Crystal record: IrPtAl2 (P21)

This crystal was derived from IrAgAl2 (P21; itself made from PtAl by substitution) by replacing Ag by Pt.

How was it computed?
Structure relaxed by LDA in the program VASP.

Computing times, on virtual CPUs of a shared server
Method | k-points | One run
LDA (VASP) | 7×7×7 | 2.7 min on 1 CPU
SCAN (VASP) | 7×7×7 | 10 min on 2 CPUs
One run is the wall time to compute the 8-atom cell from scratch, at fixed geometry with those k-points, plus any analysis of its bands, orbitals and charges, which differs between methods.

The density of states is a broadened average over interpolated bands, and can be 20% or more from the value at the Fermi level itself.

Where are the atoms?
data_IrPtAl2
_symmetry_space_group_name_H-M 'P21'
_symmetry_Int_Tables_number 4
_cell_length_a 4.819
_cell_length_b 4.82
_cell_length_c 4.825
_cell_angle_alpha 90
_cell_angle_beta 90.05
_cell_angle_gamma 90
loop_
_atom_site_label
_atom_site_fract_x
_atom_site_fract_y
_atom_site_fract_z
Al1 0.1529 0.8416 0.3998
Al2 0.6586 0.6551 0.0872
Pt1 0.3545 0.3532 0.4045
Ir1 0.849 0.1501 0.1085

What does the calculation predict?
Property | LDA
Formation energy (eV/atom) | −0.918
Volume per atom (Å³) | 14.01
Density of states at E_F (states/eV per atom) | 0.58

It has no band gap in LDA, and the states at the Fermi level are mainly Ir d and Pt d. The machine-learned potential SevenNet-0 has no result, as it relaxes the parent to another structure.